Relaxed structures from a DFT study of Ge on Ga's site in Ga2O3 (C2/m); tetrahedral Ga site

They can include metastable forms, forms that only their symmetry keeps from distorting, and reference structures, such as a clean host or a free molecule. Many lattices were held, and may come from another functional.

A supercell with the defect (35 Ga, 1 Ge and 54 O atoms, charge +1), relaxed in r2SCAN:
90
Lattice="0 9.1397 0 7.5287 4.5699 -5.651 -10.8849 0 -5.6579" pbc="T T T"
O -3.606 6.047 -9.911
O -3.635 9.14 -9.936
O -3.606 12.232 -9.912
Ge -2.652 4.57 -9.631
Ga -2.625 7.631 -9.635
Ga -2.624 10.649 -9.636
O -5.891 4.571 -9.104
O 0.211 6.093 -9.099
O -5.884 7.608 -9.103
O 0.201 9.141 -9.099
O -5.884 10.673 -9.103
O 0.212 12.189 -9.099
O -2.195 4.571 -7.918
O -2.192 7.613 -7.858
O -2.191 10.668 -7.858
Ga -5.459 4.571 -7.314
Ga 0.692 6.097 -7.32
Ga -5.451 7.62 -7.314
Ga 0.685 9.141 -7.32
Ga -5.451 10.662 -7.314
Ga 0.692 12.185 -7.32
O -4.452 3.05 -7.039
O 1.686 4.571 -7.037
O -4.452 6.092 -7.039
O 1.686 7.62 -7.031
O -4.454 9.141 -7.025
O 1.686 10.662 -7.031
Ga -8.678 1.552 -6.732
Ga -2.555 3.022 -6.67
Ga -8.68 4.57 -6.715
Ga 3.595 4.57 -6.707
Ga -2.555 6.119 -6.67
Ga -8.677 7.588 -6.732
Ga 3.597 7.619 -6.699
Ga -2.544 9.14 -6.693
Ga 3.597 10.66 -6.699
O -6.806 1.504 -6.011
O -0.661 3.055 -6.025
O -6.793 4.57 -6.009
O 5.499 4.57 -5.997
O -0.661 6.086 -6.025
O -6.806 7.637 -6.011
O 5.502 7.605 -5.996
O -0.654 9.14 -6.01
O 5.502 10.675 -5.996
O -8.846 3.041 -5.311
O -2.717 4.571 -5.329
O -8.845 6.099 -5.311
O 3.424 6.092 -5.298
O -2.71 7.619 -5.294
O 3.439 9.14 -5.286
O -2.71 10.662 -5.294
O 3.424 12.189 -5.298
O -8.891 9.14 -5.228
Ga -6.952 3.048 -4.604
Ga -0.818 4.571 -4.614
Ga -6.952 6.093 -4.604
Ga 5.291 6.09 -4.613
Ga -0.815 7.621 -4.605
Ga -6.925 9.141 -4.594
Ga 5.331 9.14 -4.606
Ga -0.815 10.66 -4.605
Ga 5.292 12.19 -4.613
O -5.04 3.045 -4.281
O 1.087 4.57 -4.286
O -5.04 6.094 -4.281
O 1.094 7.619 -4.269
O -5.029 9.139 -4.269
O 1.093 10.661 -4.269
Ga -4.039 1.526 -3.975
Ga 2.081 3.05 -3.996
Ga -4.044 4.57 -3.987
Ga 2.081 6.09 -3.996
Ga -4.039 7.613 -3.974
Ga 2.093 9.14 -3.981
O -1.179 3.048 -3.455
O -1.179 6.094 -3.455
O -1.176 9.141 -3.444
O -3.564 1.526 -2.201
O 2.577 3.056 -2.223
O -3.562 4.57 -2.208
O 2.577 6.083 -2.223
O -3.563 7.614 -2.201
O 2.545 9.14 -2.185
Ga -0.707 3.048 -1.677
Ga -0.707 6.093 -1.677
Ga -0.701 9.14 -1.673
O 0.294 1.527 -1.361
O 0.294 4.571 -1.387
O 0.294 7.615 -1.361

A supercell with the defect (63 Ga, 1 Ge and 96 O atoms, charge +1), relaxed in r2SCAN:
160
Lattice="0 -12.1863 0 10.8849 0 5.6579 -2.7817 -6.0931 11.3065" pbc="T T T"
O -0.247 -10.71 1.4
O -0.285 -7.625 1.374
O -0.285 -4.56 1.374
O -0.247 -1.476 1.4
Ge 0.707 -12.186 1.68
Ga 0.733 -9.122 1.676
Ga 0.704 -6.093 1.666
Ga 0.733 -3.063 1.676
O 3.57 -10.666 2.209
O 3.564 -7.619 2.21
O 3.564 -4.568 2.21
O 3.569 -1.521 2.209
O 1.172 -12.186 3.39
O 1.169 -6.093 3.445
O 1.171 -9.143 3.452
O 1.17 -3.042 3.452
Ga 4.048 -10.659 3.987
Ga 4.042 -7.614 3.989
Ga 4.042 -4.572 3.989
Ga 4.048 -1.527 3.987
O 5.039 -12.186 4.272
O 5.041 -9.137 4.278
O 5.043 -6.093 4.279
O 5.041 -3.049 4.278
Ga 0.807 -13.735 4.638
Ga 6.946 -12.186 4.604
Ga 0.807 -10.637 4.638
Ga 6.952 -9.137 4.609
Ga 0.815 -7.609 4.613
Ga 6.957 -6.092 4.609
Ga 0.815 -4.577 4.613
Ga 6.952 -3.049 4.609
O 2.696 -13.701 5.284
O 8.855 -12.186 5.31
O 2.696 -10.671 5.284
O 8.857 -9.157 5.311
O 2.703 -7.617 5.301
O 8.851 -6.093 5.303
O 2.703 -4.569 5.301
O 8.857 -3.029 5.311
O 0.642 -12.186 5.976
O 6.777 -10.666 6.014
O 0.646 -9.138 6.013
O 6.794 -7.622 6.017
O 0.646 -6.093 6.018
O 6.793 -4.564 6.017
O 0.646 -3.049 6.013
O 6.777 -1.519 6.014
Ga 2.544 -12.187 6.695
Ga 8.649 -10.667 6.693
Ga 2.539 -9.133 6.71
Ga 8.683 -7.617 6.704
Ga 2.54 -6.094 6.707
Ga 8.683 -4.569 6.704
Ga 2.538 -3.054 6.71
Ga 8.649 -1.518 6.693
O -1.685 -13.708 7.017
O 4.448 -12.186 7.026
O -1.685 -10.666 7.017
O 4.447 -9.137 7.03
O -1.685 -7.614 7.046
O 4.451 -6.093 7.034
O -1.685 -4.572 7.046
O 4.447 -3.049 7.03
Ga -0.697 -15.231 7.318
Ga 5.437 -13.71 7.326
Ga -0.69 -12.187 7.312
Ga 5.437 -10.662 7.326
Ga -0.697 -9.143 7.318
Ga 5.449 -7.616 7.323
Ga -0.687 -6.093 7.333
Ga 5.448 -4.57 7.323
O 2.178 -13.708 7.853
O 8.35 -12.186 7.862
O 2.178 -10.665 7.853
O 8.36 -9.154 7.86
O 2.171 -7.613 7.869
O 8.338 -6.093 7.865
O 2.171 -4.574 7.869
O 8.36 -3.032 7.86
O -0.213 -15.221 9.092
O 5.919 -13.709 9.099
O -0.211 -12.186 9.087
O 5.919 -10.663 9.1
O -0.213 -9.152 9.091
O 5.924 -7.618 9.099
O -0.247 -6.093 9.13
O 5.924 -4.567 9.099
Ga 2.648 -13.71 9.635
Ga 2.648 -10.663 9.635
Ga 8.795 -9.141 9.648
Ga 2.651 -7.613 9.646
Ga 8.795 -6.093 9.646
Ga 2.65 -4.574 9.646
Ga 8.795 -3.044 9.648
Ga 8.782 -12.186 9.652
O 3.642 -15.235 9.93
O 9.799 -13.703 9.917
O 3.644 -12.186 9.925
O 9.799 -10.669 9.917
O 3.642 -9.138 9.93
O 9.791 -7.618 9.938
O 3.65 -6.093 9.937
O 9.791 -4.567 9.938
Ga -0.576 -16.726 10.239
Ga -0.575 -7.647 10.238
Ga 5.559 -15.232 10.261
Ga -0.573 -13.7 10.254
Ga 5.554 -12.186 10.262
Ga -0.573 -10.673 10.254
Ga 5.559 -9.14 10.261
Ga 5.566 -6.093 10.259
O 1.297 -16.779 10.955
O 7.457 -15.23 10.952
O 1.313 -13.714 10.952
O 7.449 -12.186 10.953
O 1.313 -10.659 10.952
O 7.457 -9.143 10.952
O 1.297 -7.594 10.955
O 7.458 -6.093 10.954
O -0.741 -15.241 11.658
O 5.392 -13.71 11.664
O -0.743 -12.186 11.659
O 5.392 -10.662 11.664
O -0.741 -9.132 11.658
O 5.4 -7.618 11.663
O -0.787 -6.093 11.74
O 5.4 -4.568 11.663
Ga 1.156 -15.232 12.357
Ga 7.281 -13.71 12.356
Ga 1.15 -12.187 12.358
Ga 7.281 -10.663 12.356
Ga 1.156 -9.142 12.357
Ga 7.289 -7.616 12.352
Ga 1.182 -6.093 12.369
Ga 7.289 -4.571 12.352
O 3.063 -15.237 12.69
O 3.059 -12.186 12.692
O 3.063 -9.136 12.689
O 3.079 -6.093 12.695
Ga 4.074 -16.752 12.981
Ga 4.058 -13.709 12.979
Ga 4.058 -10.663 12.979
Ga 4.074 -7.62 12.981
O 6.934 -15.236 13.517
O 6.93 -12.187 13.515
O 6.934 -9.138 13.517
O 6.93 -6.094 13.517
O 4.535 -16.755 14.762
O 4.535 -13.711 14.757
O 4.535 -10.66 14.757
O 4.535 -7.617 14.762
Ga 7.4 -15.232 15.293
Ga 7.401 -12.187 15.292
Ga 7.4 -9.141 15.293
Ga 7.403 -6.094 15.288
O 8.395 -16.756 15.612
O 8.4 -13.71 15.583
O 8.4 -10.663 15.583
O 8.396 -7.617 15.612

A supercell with the defect (35 Ga, 1 Ge and 54 O atoms, charge +1), relaxed in HSE06:
90
Lattice="0 9.1259 0 7.529 4.563 -5.6313 -10.8985 0 -5.6559" pbc="T T T"
O -3.613 6.037 -9.896
O -3.644 9.125 -9.921
O -3.613 12.214 -9.896
Ge -2.667 4.563 -9.615
Ga -2.642 7.619 -9.62
Ga -2.642 10.632 -9.62
O -5.884 4.563 -9.085
O 0.225 6.082 -9.077
O -5.877 7.595 -9.085
O 0.214 9.126 -9.075
O -5.877 10.657 -9.086
O 0.225 12.17 -9.077
O -2.217 4.563 -7.907
O -2.218 7.601 -7.847
O -2.218 10.651 -7.847
Ga -5.459 4.563 -7.299
Ga 0.691 6.086 -7.3
Ga -5.452 7.607 -7.3
Ga 0.686 9.126 -7.299
Ga -5.452 10.646 -7.3
Ga 0.691 12.166 -7.3
O -4.462 3.045 -7.023
O 1.677 4.564 -7.016
O -4.462 6.082 -7.023
O 1.677 7.607 -7.009
O -4.465 9.126 -7.01
O 1.677 10.645 -7.009
Ga -8.69 1.551 -6.731
Ga -2.562 3.015 -6.658
Ga -8.693 4.563 -6.712
Ga 3.587 4.563 -6.693
Ga -2.563 6.111 -6.658
Ga -8.69 7.575 -6.73
Ga 3.591 7.608 -6.685
Ga -2.552 9.126 -6.684
Ga 3.591 10.644 -6.685
O -6.818 1.502 -6.016
O -0.67 3.049 -6.02
O -6.804 4.563 -6.013
O 5.494 4.563 -5.986
O -0.67 6.077 -6.02
O -6.818 7.625 -6.016
O 5.497 7.593 -5.986
O -0.662 9.126 -6.005
O 5.498 10.659 -5.986
O -8.854 3.036 -5.299
O -2.723 4.563 -5.312
O -8.854 6.089 -5.299
O 3.422 6.082 -5.275
O -2.715 7.606 -5.276
O 3.439 9.126 -5.262
O -2.715 10.646 -5.276
O 3.422 12.17 -5.274
O -8.901 9.125 -5.215
Ga -6.961 3.043 -4.598
Ga -0.822 4.563 -4.601
Ga -6.96 6.083 -4.598
Ga 5.287 6.08 -4.596
Ga -0.819 7.609 -4.591
Ga -6.931 9.126 -4.589
Ga 5.333 9.126 -4.588
Ga -0.819 10.643 -4.59
Ga 5.287 12.172 -4.596
O -5.046 3.04 -4.281
O 1.086 4.563 -4.28
O -5.046 6.084 -4.281
O 1.092 7.607 -4.263
O -5.035 9.125 -4.27
O 1.092 10.644 -4.263
Ga -4.055 1.523 -3.974
Ga 2.069 3.045 -3.991
Ga -4.06 4.562 -3.987
Ga 2.07 6.081 -3.99
Ga -4.055 7.601 -3.974
Ga 2.083 9.126 -3.975
O -1.163 3.043 -3.442
O -1.163 6.084 -3.443
O -1.16 9.126 -3.431
O -3.59 1.523 -2.205
O 2.555 3.052 -2.221
O -3.589 4.563 -2.212
O 2.556 6.074 -2.221
O -3.59 7.602 -2.205
O 2.526 9.126 -2.183
Ga -0.7 3.043 -1.668
Ga -0.7 6.083 -1.669
Ga -0.694 9.126 -1.663
O 0.292 1.524 -1.353
O 0.292 4.564 -1.378
O 0.292 7.603 -1.353

A supercell with the defect (35 Ga, 1 Ge and 54 O atoms, charge +1), relaxed in PBEsol:
90
Lattice="0 9.148 0 7.5225 4.574 -5.6366 -10.8866 0 -5.6577" pbc="T T T"
O -3.617 6.061 -9.898
O -3.64 9.147 -9.921
O -3.616 12.233 -9.899
Ge -2.657 4.573 -9.618
Ga -2.63 7.639 -9.621
Ga -2.63 10.655 -9.621
O -5.901 4.575 -9.093
O 0.194 6.097 -9.087
O -5.897 7.616 -9.093
O 0.186 9.149 -9.085
O -5.897 10.682 -9.094
O 0.195 12.201 -9.086
O -2.185 4.574 -7.896
O -2.186 7.619 -7.847
O -2.187 10.676 -7.847
Ga -5.457 4.575 -7.307
Ga 0.687 6.102 -7.311
Ga -5.449 7.626 -7.309
Ga 0.681 9.149 -7.31
Ga -5.449 10.672 -7.309
Ga 0.687 12.196 -7.31
O -4.454 3.053 -7.034
O 1.678 4.575 -7.028
O -4.455 6.097 -7.033
O 1.678 7.626 -7.022
O -4.457 9.149 -7.019
O 1.678 10.671 -7.021
Ga -8.678 1.552 -6.736
Ga -2.558 3.022 -6.661
Ga -8.682 4.573 -6.716
Ga 3.587 4.573 -6.698
Ga -2.558 6.125 -6.661
Ga -8.678 7.595 -6.736
Ga 3.591 7.626 -6.69
Ga -2.546 9.148 -6.688
Ga 3.591 10.669 -6.69
O -6.805 1.506 -6.008
O -0.664 3.056 -6.013
O -6.794 4.574 -6.005
O 5.493 4.574 -5.983
O -0.664 6.092 -6.013
O -6.806 7.641 -6.008
O 5.496 7.612 -5.982
O -0.657 9.148 -5.999
O 5.496 10.683 -5.982
O -8.847 3.044 -5.311
O -2.722 4.574 -5.321
O -8.847 6.104 -5.312
O 3.416 6.097 -5.289
O -2.714 7.626 -5.287
O 3.433 9.148 -5.278
O -2.714 10.671 -5.287
O 3.416 12.2 -5.289
O -8.886 9.148 -5.243
Ga -6.955 3.05 -4.6
Ga -0.822 4.575 -4.602
Ga -6.955 6.099 -4.6
Ga 5.283 6.096 -4.599
Ga -0.819 7.628 -4.593
Ga -6.924 9.149 -4.592
Ga 5.327 9.149 -4.592
Ga -0.819 10.67 -4.593
Ga 5.283 12.201 -4.599
O -5.043 3.047 -4.278
O 1.084 4.573 -4.277
O -5.043 6.099 -4.277
O 1.09 7.625 -4.261
O -5.03 9.147 -4.266
O 1.09 10.669 -4.26
Ga -4.045 1.527 -3.97
Ga 2.073 3.052 -3.988
Ga -4.052 4.573 -3.983
Ga 2.073 6.095 -3.988
Ga -4.045 7.619 -3.97
Ga 2.086 9.147 -3.975
O -1.188 3.051 -3.448
O -1.188 6.099 -3.448
O -1.186 9.149 -3.438
O -3.558 1.526 -2.201
O 2.582 3.059 -2.22
O -3.557 4.573 -2.209
O 2.583 6.087 -2.22
O -3.558 7.62 -2.201
O 2.553 9.147 -2.185
Ga -0.703 3.051 -1.674
Ga -0.703 6.098 -1.674
Ga -0.697 9.149 -1.67
O 0.293 1.528 -1.359
O 0.293 4.575 -1.384
O 0.293 7.622 -1.36
